Relaxed structures from a DFT study of P on N's site in InN (P63mc)

They can include metastable forms and reference structures, such as a clean host or a free molecule. Learned potentials proposed many of the starting structures, and made any amorphous part.

A periodic cell (In36N35P), relaxed in r2SCAN:
72
Lattice="10.6423 0 0 5.3212 9.2165 0 0 0 11.4437" pbc="T T T"
In 5.329 5.126 0.008
P 10.642 2.042 2.129
N 14.169 8.149 2.149
N 3.594 2.049 2.151
N 7.05 2.05 2.151
N 5.323 5.12 2.171
N 8.847 5.153 2.152
N 12.44 5.155 2.15
N 7.116 8.153 2.151
N 10.642 8.19 2.162
In 5.322 1.018 2.849
In 3.544 4.093 2.84
In 7.099 4.092 2.841
In 5.321 7.174 2.841
In 8.872 7.167 2.849
In 12.411 7.168 2.848
In 8.681 0.914 2.948
In 10.644 4.305 2.948
In 1.961 0.917 2.951
N 5.329 1.024 5.016
N 3.557 4.103 5.01
N 7.1 4.103 5.011
N 5.329 7.171 5.011
N 8.881 7.177 5.017
N 12.419 7.176 5.015
N 1.819 1.007 5.103
N 8.84 1.008 5.099
N 10.649 4.145 5.1
In 3.585 2.072 5.732
In 7.075 2.072 5.731
In 10.65 2.054 5.662
In 5.329 5.126 5.709
In 8.847 5.143 5.732
In 12.453 5.143 5.731
In 7.102 8.163 5.734
In 10.652 8.199 5.717
In 14.198 8.165 5.731
N 10.641 2.048 7.854
N 3.572 2.064 7.885
N 7.069 2.064 7.884
N 5.32 5.12 7.88
N 8.842 5.135 7.884
N 12.442 5.133 7.884
N 7.093 8.163 7.886
N 10.642 8.193 7.884
N 14.191 8.163 7.884
In 1.795 1.012 8.484
In 8.845 1.011 8.484
In 10.641 4.122 8.484
In 5.321 1.019 8.592
In 3.554 4.101 8.593
In 7.086 4.101 8.591
In 5.32 7.159 8.593
In 8.872 7.171 8.593
In 12.411 7.171 8.59
N 1.819 1.006 10.641
N 8.839 1.008 10.64
N 10.648 4.149 10.639
N 5.328 1.027 10.754
N 3.554 4.1 10.761
N 7.102 4.099 10.759
N 5.327 7.175 10.76
N 8.874 7.173 10.754
N 12.422 7.174 10.751
In 10.651 2.057 11.132
In 3.542 2.044 11.427
In 7.115 2.043 11.427
In 8.889 5.118 11.428
In 12.409 5.12 11.426
In 7.102 8.214 11.427
In 10.649 8.197 11.436
In 14.194 8.215 11.426

A periodic cell (In36N35P, charge +2), relaxed in r2SCAN:
72
Lattice="10.6423 0 0 5.3212 9.2165 0 0 0 11.4437" pbc="T T T"
N 9.308 1.279 0.245
In 7.191 2.103 0.173
In 14.283 8.247 0.172
P 10.237 1.811 1.708
N 3.474 2.018 2.14
N 5.259 5.082 2.136
N 8.77 5.143 2.136
N 12.356 5.067 2.141
N 7.068 8.089 2.136
N 10.598 8.165 2.142
N 6.966 2.019 2.318
N 14.101 8.093 2.316
In 1.763 0.897 2.762
In 3.499 4.067 2.83
In 10.529 4.143 2.765
In 8.846 7.152 2.844
In 5.204 0.967 2.865
In 7.026 4.101 2.861
In 5.29 7.106 2.861
In 12.31 7.092 2.862
In 8.56 0.843 3.19
N 1.75 1.009 4.953
N 5.289 0.989 5.023
N 3.545 4.095 4.993
N 7.063 4.115 5.018
N 10.618 4.086 4.96
N 5.32 7.131 5.017
N 8.877 7.176 5.004
N 12.37 7.161 5.02
N 8.826 1 5.357
In 3.538 2.053 5.65
In 6.963 2.113 5.722
In 10.693 2.079 5.686
In 5.302 5.109 5.749
In 8.833 5.134 5.657
In 12.417 5.114 5.65
In 14.178 8.046 5.721
In 7.085 8.157 5.656
In 10.627 8.184 5.755
N 3.639 2.072 7.814
N 8.831 5.154 7.816
N 12.485 5.184 7.815
N 7.104 8.144 7.814
N 7.087 2.096 7.901
N 5.338 5.127 7.915
N 10.674 8.209 7.924
N 14.227 8.159 7.9
In 8.876 1.026 8.015
N 10.725 2.095 8.038
In 1.954 0.94 8.417
In 10.66 4.294 8.415
In 5.365 1.037 8.623
In 3.557 4.1 8.559
In 7.11 4.121 8.613
In 5.35 7.167 8.611
In 8.885 7.179 8.562
In 12.45 7.197 8.627
N 1.982 0.976 10.583
In 10.923 2.214 10.603
N 10.704 4.307 10.58
N 3.573 4.11 10.727
N 8.914 7.197 10.72
N 5.479 1.067 10.789
N 7.142 4.092 10.777
N 5.34 7.213 10.775
N 12.529 7.281 10.793
In 3.645 2.071 11.425
In 5.347 5.137 11.427
In 8.899 5.156 11.422
In 12.485 5.191 11.427
In 7.138 8.204 11.422
In 10.681 8.217 11.433

A periodic cell (In36N35P, charge +4), relaxed in r2SCAN:
72
Lattice="10.6423 0 0 5.3212 9.2165 0 0 0 11.4437" pbc="T T T"
In 14.284 8.232 0.149
In 7.172 2.11 0.154
N 9.315 1.291 0.251
P 10.199 1.772 1.68
N 3.468 2.026 2.134
N 5.253 5.091 2.132
N 8.781 5.135 2.132
N 12.353 5.063 2.135
N 7.077 8.095 2.133
N 10.605 8.167 2.143
N 6.963 2.022 2.309
N 14.111 8.13 2.311
In 1.769 0.895 2.77
In 3.499 4.071 2.837
In 10.529 4.146 2.791
In 5.186 0.968 2.87
In 7.019 4.113 2.861
In 5.296 7.108 2.862
In 8.845 7.146 2.85
In 12.31 7.089 2.867
In 8.497 0.842 3.221
N 1.745 1.011 4.952
N 5.292 0.993 5.019
N 3.546 4.096 4.995
N 7.064 4.118 5.012
N 10.619 4.081 4.97
N 5.323 7.133 5.01
N 8.887 7.175 5.001
N 12.38 7.162 5.016
N 8.82 1.003 5.349
In 3.539 2.054 5.654
In 6.956 2.126 5.744
In 10.696 2.078 5.704
In 5.304 5.112 5.75
In 8.834 5.132 5.665
In 12.42 5.114 5.662
In 14.188 8.043 5.735
In 7.093 8.155 5.653
In 10.637 8.186 5.758
N 3.639 2.072 7.815
N 8.833 5.157 7.818
N 12.486 5.186 7.823
N 7.112 8.137 7.805
N 7.086 2.1 7.911
N 5.34 5.129 7.912
N 10.681 8.213 7.921
N 14.231 8.159 7.905
In 8.866 1.023 8.023
N 10.723 2.089 8.062
In 1.966 0.926 8.415
In 10.657 4.306 8.421
In 5.362 1.037 8.625
In 3.559 4.1 8.557
In 7.109 4.127 8.615
In 5.355 7.166 8.607
In 8.891 7.18 8.56
In 12.45 7.197 8.628
In 10.922 2.201 10.538
N 1.98 0.973 10.588
N 10.707 4.288 10.6
N 3.578 4.11 10.724
N 8.92 7.194 10.719
N 5.473 1.065 10.789
N 7.146 4.098 10.778
N 5.346 7.216 10.773
N 12.529 7.276 10.797
In 3.641 2.071 11.413
In 5.347 5.134 11.419
In 8.905 5.154 11.417
In 12.489 5.183 11.414
In 7.146 8.198 11.415
In 10.682 8.213 11.428

A periodic cell (In36N35P, charge +4, atomic moments summing to 1.3 μB), relaxed in r2SCAN:
72
Lattice="10.6423 0 0 5.3212 9.2165 0 0 0 11.4437" pbc="T T T"
In 3.508 2.043 0.011
In 12.393 5.093 0.009
In 8.406 0.763 1.851
N 6.838 2.122 1.964
N 14.128 7.943 1.97
N 5.295 5.106 2.138
N 10.639 8.185 2.131
N 3.435 2.023 2.188
N 12.345 5.032 2.182
N 8.845 5.093 2.161
N 7.063 8.178 2.164
In 3.535 4.085 2.841
In 7.06 4.095 2.832
In 5.303 7.141 2.832
In 8.862 7.16 2.817
In 5.233 0.994 2.852
In 12.352 7.102 2.852
In 1.864 0.892 3.036
In 10.579 4.238 3.029
P 9.922 1.621 3.558
N 5.43 1.047 5.001
N 9.193 1.211 4.995
N 3.605 4.126 4.989
N 7.159 4.125 4.989
N 5.38 7.209 4.99
N 8.925 7.2 4.971
N 12.493 7.244 5
N 1.88 1.058 5.198
N 10.725 4.164 5.189
In 3.692 2.12 5.729
In 7.16 2.113 5.678
In 5.363 5.145 5.668
In 8.886 5.189 5.73
In 12.55 5.203 5.728
In 7.165 8.17 5.732
In 10.683 8.213 5.691
In 14.277 8.213 5.678
In 10.931 2.213 6.089
N 5.315 5.119 7.822
N 10.643 8.192 7.841
N 14.212 8.213 7.848
N 3.568 2.081 7.873
N 7.123 2.058 7.851
N 12.457 5.12 7.871
N 8.876 5.159 7.871
N 7.131 8.18 7.872
N 10.663 2.06 8.216
In 5.319 1.012 8.498
In 7.099 4.147 8.495
In 5.365 7.15 8.498
In 12.405 7.17 8.498
In 1.902 0.96 8.589
In 8.805 0.988 8.586
In 3.574 4.111 8.596
In 10.652 4.24 8.588
In 8.893 7.182 8.599
N 5.229 1.001 10.661
N 7.09 4.18 10.651
N 5.386 7.128 10.654
N 12.349 7.102 10.661
N 1.778 0.982 10.763
N 3.53 4.086 10.768
N 10.61 4.124 10.764
N 8.87 7.17 10.761
In 10.636 2.046 10.888
N 8.772 0.973 10.952
In 6.881 2.183 11.213
In 14.194 7.949 11.218
In 5.311 5.118 11.42
In 8.847 5.135 11.438
In 7.095 8.168 11.439
In 10.643 8.194 11.402

A periodic cell (In36N35P, charge +1, atomic moments summing to 0.8 μB), relaxed in r2SCAN:
72
Lattice="10.6423 0 0 5.3212 9.2165 0 0 0 11.4437" pbc="T T T"
In 5.329 5.127 -0.001
P 10.641 2.043 2.112
N 7.056 2.053 2.149
N 12.434 5.146 2.149
N 8.844 5.157 2.148
N 7.118 8.147 2.148
N 14.174 8.152 2.148
N 3.579 2.049 2.15
N 5.317 5.117 2.164
N 10.647 8.194 2.159
In 3.544 4.095 2.846
In 7.094 4.102 2.845
In 5.325 7.165 2.844
In 5.315 1.013 2.855
In 8.875 7.169 2.852
In 12.405 7.164 2.854
In 1.956 0.896 2.962
In 8.662 0.9 2.966
In 10.626 4.31 2.958
N 5.332 1.026 5.013
N 3.556 4.102 5.009
N 7.1 4.105 5.008
N 5.331 7.169 5.009
N 8.884 7.179 5.015
N 12.422 7.178 5.014
N 1.817 1.006 5.102
N 8.841 1.008 5.098
N 10.648 4.143 5.101
In 3.587 2.074 5.735
In 7.075 2.08 5.736
In 10.654 2.056 5.68
In 5.328 5.125 5.712
In 8.845 5.146 5.734
In 12.455 5.143 5.734
In 7.104 8.16 5.737
In 10.653 8.2 5.721
In 14.205 8.16 5.738
N 10.642 2.048 7.866
N 3.573 2.063 7.885
N 7.071 2.064 7.885
N 5.319 5.12 7.88
N 8.841 5.136 7.883
N 12.441 5.134 7.884
N 7.095 8.161 7.886
N 10.644 8.194 7.885
N 14.192 8.164 7.887
In 1.799 1.006 8.482
In 8.843 1.01 8.486
In 10.639 4.128 8.481
In 5.321 1.019 8.591
In 3.554 4.101 8.59
In 7.085 4.103 8.59
In 5.322 7.157 8.592
In 8.874 7.171 8.591
In 12.411 7.17 8.59
N 1.823 1.006 10.641
N 8.839 1.009 10.647
N 10.649 4.154 10.639
N 5.33 1.029 10.755
N 3.553 4.1 10.76
N 7.104 4.101 10.758
N 5.329 7.177 10.759
N 8.878 7.176 10.753
N 12.424 7.176 10.754
In 10.657 2.062 11.107
In 3.544 2.046 11.419
In 7.115 2.048 11.418
In 8.888 5.122 11.423
In 12.411 5.122 11.42
In 7.104 8.212 11.423
In 10.65 8.197 11.432
In 14.198 8.213 11.419

A periodic cell (In36N35P, charge +3, atomic moments summing to 0.7 μB), relaxed in r2SCAN:
72
Lattice="10.6423 0 0 5.3212 9.2165 0 0 0 11.4437" pbc="T T T"
In 7.179 2.114 0.144
In 14.288 8.229 0.147
N 9.322 1.283 0.265
P 10.191 1.792 1.691
N 3.462 2.019 2.133
N 5.254 5.077 2.126
N 8.769 5.149 2.132
N 12.352 5.058 2.13
N 7.067 8.092 2.132
N 10.606 8.171 2.14
N 6.985 2.019 2.302
N 14.109 8.098 2.3
In 1.763 0.886 2.783
In 3.497 4.068 2.833
In 10.521 4.156 2.777
In 8.848 7.157 2.846
In 5.192 0.968 2.864
In 7.023 4.112 2.86
In 5.299 7.094 2.859
In 12.303 7.079 2.862
In 8.479 0.787 3.224
N 1.744 1.008 4.962
N 5.292 0.993 5.013
N 3.543 4.094 4.99
N 7.064 4.116 5.01
N 10.614 4.08 4.961
N 5.323 7.129 5.009
N 8.883 7.179 4.999
N 12.375 7.162 5.011
N 8.821 0.995 5.349
In 3.539 2.054 5.651
In 6.953 2.126 5.733
In 10.692 2.079 5.695
In 5.302 5.107 5.745
In 8.83 5.139 5.656
In 12.416 5.112 5.651
In 14.185 8.027 5.733
In 7.089 8.151 5.657
In 10.633 8.187 5.752
N 3.638 2.07 7.813
N 8.829 5.159 7.811
N 12.485 5.184 7.812
N 7.106 8.14 7.811
N 7.084 2.099 7.903
N 5.337 5.125 7.908
N 10.679 8.211 7.918
N 14.231 8.153 7.902
In 8.861 1.017 8.001
N 10.714 2.09 8.067
In 1.964 0.93 8.414
In 10.656 4.309 8.41
In 5.363 1.036 8.619
In 3.557 4.099 8.552
In 7.111 4.126 8.606
In 5.356 7.162 8.605
In 8.89 7.182 8.557
In 12.448 7.195 8.621
In 10.908 2.207 10.527
N 1.966 0.977 10.59
N 10.699 4.295 10.586
N 3.573 4.109 10.72
N 8.919 7.2 10.715
N 5.475 1.066 10.787
N 7.147 4.097 10.77
N 5.347 7.21 10.769
N 12.528 7.277 10.79
In 3.636 2.072 11.41
In 5.345 5.132 11.414
In 8.9 5.164 11.417
In 12.484 5.184 11.411
In 7.143 8.199 11.416
In 10.683 8.216 11.427

A periodic cell (In70N69P, charge +1, atomic moments summing to 0.8 μB), relaxed in r2SCAN:
140
Lattice="10.6423 6.1444 -5.7219 3.5474 12.2887 5.7219 12.4161 -3.0722 5.7219" pbc="T T T"
N 8.819 5.054 -3.577
N 12.458 5.055 -3.576
P 10.64 8.191 -3.594
In 7.051 4.045 -2.874
In 10.64 4.11 -2.883
In 8.638 7.042 -2.783
In 12.632 7.044 -2.783
N 1.818 1 -0.803
N 7.081 4.086 -0.706
N 10.638 4.105 -0.715
N 14.194 4.093 -0.72
N 17.734 4.091 -0.716
N 15.98 7.166 -0.705
N 14.188 10.238 -0.704
N 12.423 13.324 -0.706
N 8.825 7.143 -0.641
N 12.458 7.145 -0.637
N 10.643 10.287 -0.64
In 10.643 8.19 -0.066
In 3.543 2.037 -0.018
In 7.094 2.039 -0.014
In 14.202 2.047 -0.039
In 10.636 2.052 -0.045
In 5.31 5.113 -0.01
In 8.859 5.089 0.013
In 12.42 5.09 0.009
In 15.963 5.117 -0.024
In 19.514 5.107 -0.026
In 7.063 8.198 0.014
In 14.221 8.201 0.013
In 17.755 8.187 -0.013
In 8.844 11.281 0.008
In 12.441 11.284 0.013
In 15.963 11.264 -0.016
In 14.195 14.354 -0.013
N 5.332 -1.031 2.146
N 10.633 2.062 2.119
N 14.207 2.061 2.124
N 15.925 5.125 2.142
N 19.42 5.111 2.145
N 10.639 8.191 2.114
N 21.248 8.262 2.146
N 19.488 11.283 2.137
N 10.629 14.305 2.142
N 17.741 14.309 2.137
N 3.633 2.043 2.152
N 17.723 2.039 2.153
N 7.132 2.053 2.151
N 5.313 5.117 2.158
N 8.858 5.114 2.172
N 12.4 5.11 2.168
N 1.808 5.19 2.151
N 7.084 8.189 2.173
N 14.193 8.197 2.173
N 17.742 8.189 2.155
N 8.852 11.258 2.167
N 12.421 11.267 2.172
N 15.958 11.263 2.154
N 14.19 14.345 2.155
In 5.387 1.013 2.847
In 8.891 1.019 2.839
In 15.949 1.016 2.844
In 12.417 1.058 2.763
In 3.538 4.089 2.849
In 14.171 4.095 2.85
In 17.665 4.085 2.848
In 8.872 7.171 2.829
In 12.406 7.169 2.821
In 15.966 7.166 2.837
In 19.517 7.161 2.838
In 10.637 10.233 2.822
In 17.733 10.24 2.835
In 21.259 10.297 2.834
In 12.416 13.318 2.838
In 15.961 13.312 2.836
In 19.516 13.317 2.828
In 17.772 16.338 2.834
In 7.084 4.093 2.852
In 10.629 4.091 2.855
In 5.313 7.162 2.853
In 23.052 7.419 2.94
In 7.084 10.234 2.855
In 14.191 10.242 2.855
In 8.859 13.3 2.85
N 10.599 -2.075 4.914
N 12.419 1.073 4.919
N 8.884 1.013 5.013
N 15.952 1.015 5.017
N 7.09 4.089 5.019
N 10.637 4.094 5.019
N 14.186 4.097 5.017
N 17.723 4.088 5.016
N 5.314 7.167 5.019
N 8.87 7.168 4.998
N 12.408 7.164 4.991
N 15.965 7.16 5
N 19.517 7.159 5.006
N 7.091 10.236 5.018
N 10.636 10.234 4.991
N 14.188 10.239 5.022
N 17.741 10.24 5.008
N 21.286 10.243 5.001
N 3.547 10.257 5.012
N 8.869 13.308 5.015
N 12.412 13.317 4.999
N 15.966 13.315 5.008
N 19.52 13.316 4.994
N 23.055 13.31 5.006
In 12.416 -1.025 5.399
In 10.654 2.044 5.7
In 14.18 2.048 5.702
In 8.863 5.123 5.692
In 12.409 5.124 5.697
In 15.955 5.122 5.707
In 7.096 8.186 5.692
In 10.642 8.191 5.689
In 14.186 8.179 5.674
In 17.737 8.184 5.677
In 5.325 11.276 5.7
In 8.869 11.257 5.697
In 12.402 11.268 5.674
In 15.965 11.265 5.691
In 19.517 11.274 5.682
In 23.056 11.265 5.697
In 21.285 14.336 5.702
In 24.824 14.345 5.695
N 14.19 8.173 7.84
N 17.744 8.177 7.84
N 12.399 11.275 7.839
N 19.531 11.273 7.845
N 12.415 5.132 7.869
N 15.983 5.147 7.873
N 10.646 8.194 7.859
N 15.966 11.266 7.87
In 14.161 10.225 8.479
In 17.767 10.225 8.486
In 14.21 4.156 8.57
In 12.415 7.178 8.558
In 15.969 7.191 8.561
In 10.649 10.236 8.558

A periodic cell (In70N69P, charge +3, atomic moments summing to 0.7 μB), relaxed in r2SCAN:
140
Lattice="10.6423 6.1444 -5.7219 3.5474 12.2887 5.7219 12.4161 -3.0722 5.7219" pbc="T T T"
N 12.454 5.038 -3.588
N 8.818 5.031 -3.43
In 12.495 7.065 -2.94
In 7.038 4.012 -2.808
In 10.663 4.086 -2.832
In 8.513 6.991 -2.595
N 12.412 7.181 -0.774
N 10.656 10.228 -0.757
N 10.669 4.12 -0.679
N 14.248 4.138 -0.724
N 17.874 4.13 -0.668
N 15.987 7.185 -0.687
N 14.201 10.24 -0.698
N 12.45 13.313 -0.686
N 7.094 4.085 -0.65
N 8.82 7.14 -0.518
In 14.275 2.094 -0.059
In 7.126 2.04 0.027
In 3.629 2.052 -0.028
In 10.654 2.068 -0.042
In 5.328 5.118 0.03
In 12.455 5.13 -0.025
In 16.03 5.136 -0.019
In 10.644 8.186 -0.023
In 14.194 8.196 -0.016
In 17.763 8.202 0.008
In 8.898 11.285 -0.016
In 12.433 11.257 -0.008
In 15.968 11.261 0.02
In 14.218 14.347 0.011
In 8.878 5.064 0.07
In 7.049 8.223 0.076
N 21.729 4.353 0.231
In 19.579 5.177 0.156
P 22.677 4.885 1.701
N 3.566 2.033 2.14
N 10.604 2.099 2.12
N 14.27 2.112 2.102
N 1.766 5.115 2.143
N 12.415 5.137 2.14
N 15.94 5.148 2.139
N 10.652 8.194 2.141
N 21.237 8.25 2.132
N 8.889 11.253 2.147
N 10.67 14.309 2.142
N 5.376 -1.023 2.172
N 7.115 2.046 2.192
N 17.754 2.051 2.188
N 5.307 5.107 2.192
N 8.857 5.113 2.217
N 7.086 8.178 2.222
N 14.191 8.21 2.165
N 17.749 8.212 2.177
N 12.439 11.254 2.169
N 15.972 11.267 2.2
N 19.526 11.289 2.165
N 14.219 14.34 2.179
N 17.774 14.324 2.166
N 19.373 5.126 2.287
In 12.441 1.222 2.683
In 15.977 1.025 2.843
In 14.188 4.143 2.849
In 12.419 7.177 2.842
In 15.973 7.183 2.828
In 23 7.275 2.809
In 10.658 10.233 2.842
In 21.302 10.289 2.837
In 12.443 13.31 2.833
In 19.563 13.335 2.835
In 17.797 16.365 2.834
In 5.348 1.022 2.868
In 8.888 1.043 2.882
In 3.534 4.079 2.86
In 7.082 4.094 2.89
In 10.647 4.132 2.867
In 17.62 4.081 2.912
In 5.317 7.15 2.893
In 8.881 7.17 2.856
In 19.506 7.189 2.889
In 7.135 10.219 2.871
In 14.208 10.245 2.89
In 17.763 10.258 2.854
In 8.922 13.288 2.851
In 15.997 13.322 2.856
N 5.517 13.247 4.849
In 12.696 -0.885 4.86
N 12.466 1.195 4.862
N 8.912 1.009 5.047
N 15.978 1.024 5.013
N 10.664 4.118 5.03
N 14.212 4.137 5.017
N 8.903 7.179 5.027
N 12.429 7.173 5.01
N 15.995 7.163 4.998
N 19.549 7.172 5.043
N 7.135 10.234 5.032
N 10.664 10.237 5.009
N 3.562 10.278 5.047
N 17.801 10.256 5.049
N 21.359 10.259 4.998
N 8.93 13.3 5.017
N 12.439 13.333 5.002
N 19.596 13.354 5.001
N 7.106 4.102 5.054
N 17.73 4.091 5.071
N 5.337 7.168 5.058
N 14.239 10.258 5.129
N 16.015 13.348 5.052
N 23.167 13.404 5.056
In 10.67 2.072 5.691
In 14.239 2.098 5.695
In 8.883 5.135 5.715
In 12.433 5.136 5.723
In 15.972 5.136 5.747
In 14.216 8.144 5.658
In 7.124 8.186 5.717
In 10.67 8.201 5.718
In 17.761 8.181 5.675
In 5.367 11.263 5.694
In 8.901 11.26 5.723
In 12.398 11.3 5.656
In 16.054 11.308 5.685
In 19.601 11.305 5.661
In 23.115 11.305 5.704
In 21.352 14.369 5.746
In 24.922 14.365 5.875
N 17.766 8.117 7.838
N 19.618 11.293 7.821
N 12.45 5.148 7.895
N 15.972 5.121 7.914
N 10.701 8.217 7.89
N 14.234 8.172 7.871
N 12.433 11.301 7.867
N 16.064 11.311 8.034
In 14.217 10.255 8.11
In 17.935 10.148 8.396
In 14.203 4.099 8.593
In 12.45 7.189 8.606
In 15.996 7.16 8.604
In 10.689 10.248 8.604

A periodic cell (In70N69P), relaxed in r2SCAN:
140
Lattice="10.6423 6.1444 -5.7219 3.5474 12.2887 5.7219 12.4161 -3.0722 5.7219" pbc="T T T"
N 8.814 5.047 -3.574
N 12.46 5.055 -3.574
P 10.639 8.188 -3.587
In 7.051 4.041 -2.873
In 10.64 4.114 -2.882
In 8.652 7.042 -2.786
In 12.629 7.049 -2.786
N 1.817 1.002 -0.801
N 7.082 4.086 -0.703
N 10.639 4.106 -0.714
N 14.195 4.094 -0.719
N 17.737 4.093 -0.715
N 15.982 7.166 -0.703
N 14.189 10.239 -0.702
N 12.425 13.327 -0.703
N 8.826 7.142 -0.638
N 12.461 7.145 -0.637
N 10.646 10.288 -0.639
In 10.642 8.191 -0.072
In 3.541 2.038 -0.016
In 7.092 2.04 -0.013
In 14.203 2.048 -0.039
In 10.636 2.053 -0.044
In 5.31 5.114 -0.008
In 8.858 5.091 0.015
In 12.42 5.092 0.009
In 15.965 5.117 -0.022
In 19.517 5.107 -0.022
In 7.065 8.197 0.014
In 14.222 8.201 0.014
In 17.757 8.187 -0.011
In 8.847 11.281 0.008
In 12.44 11.286 0.013
In 15.964 11.265 -0.015
In 14.195 14.356 -0.011
N 5.333 -1.03 2.148
N 10.635 2.061 2.12
N 14.208 2.061 2.124
N 15.926 5.125 2.144
N 19.422 5.109 2.148
N 10.64 8.191 2.113
N 21.252 8.262 2.148
N 19.49 11.283 2.138
N 10.627 14.301 2.144
N 17.743 14.309 2.137
N 3.636 2.042 2.154
N 17.722 2.039 2.155
N 7.134 2.052 2.153
N 5.314 5.117 2.161
N 8.861 5.112 2.175
N 12.401 5.109 2.169
N 1.813 5.2 2.154
N 7.084 8.189 2.175
N 14.196 8.197 2.175
N 17.747 8.188 2.157
N 8.852 11.257 2.168
N 12.423 11.268 2.175
N 15.96 11.263 2.155
N 14.191 14.347 2.157
In 5.389 1.014 2.848
In 8.893 1.018 2.841
In 15.951 1.017 2.846
In 12.42 1.058 2.766
In 3.537 4.09 2.848
In 17.669 4.086 2.849
In 8.874 7.171 2.826
In 12.407 7.169 2.819
In 15.97 7.166 2.838
In 19.525 7.157 2.839
In 10.639 10.232 2.82
In 17.736 10.239 2.836
In 21.262 10.295 2.835
In 12.417 13.319 2.838
In 15.962 13.313 2.836
In 19.518 13.317 2.828
In 17.773 16.337 2.835
In 7.086 4.093 2.853
In 10.631 4.09 2.856
In 14.173 4.095 2.85
In 5.313 7.163 2.852
In 23.062 7.411 2.935
In 7.084 10.234 2.854
In 14.193 10.242 2.855
In 8.858 13.298 2.85
N 10.601 -2.074 4.914
N 12.42 1.072 4.919
N 8.886 1.013 5.015
N 15.952 1.016 5.019
N 7.092 4.089 5.021
N 10.639 4.093 5.02
N 14.187 4.097 5.017
N 17.723 4.088 5.019
N 5.314 7.168 5.021
N 8.87 7.168 4.998
N 12.409 7.164 4.991
N 15.966 7.161 5.001
N 19.518 7.159 5.009
N 7.091 10.237 5.019
N 10.636 10.234 4.992
N 14.189 10.239 5.022
N 17.742 10.241 5.008
N 21.287 10.244 5.003
N 3.548 10.259 5.014
N 8.868 13.308 5.017
N 12.412 13.317 5.001
N 15.967 13.315 5.008
N 19.521 13.317 4.995
N 23.056 13.312 5.007
In 12.415 -1.023 5.412
In 10.657 2.043 5.703
In 14.179 2.047 5.706
In 8.865 5.123 5.692
In 12.411 5.123 5.697
In 15.956 5.122 5.708
In 7.096 8.187 5.691
In 10.642 8.191 5.689
In 14.186 8.178 5.674
In 17.738 8.184 5.678
In 5.325 11.279 5.702
In 8.868 11.258 5.697
In 12.402 11.268 5.674
In 15.965 11.265 5.691
In 19.518 11.275 5.683
In 23.057 11.267 5.7
In 21.287 14.337 5.704
In 24.824 14.348 5.7
N 14.19 8.174 7.839
N 17.745 8.18 7.842
N 12.4 11.274 7.839
N 19.53 11.274 7.846
N 12.417 5.134 7.87
N 15.986 5.153 7.875
N 10.647 8.195 7.859
N 15.966 11.266 7.87
In 14.162 10.225 8.482
In 17.768 10.227 8.489
In 14.215 4.16 8.57
In 12.417 7.178 8.56
In 15.971 7.194 8.562
In 10.651 10.236 8.559
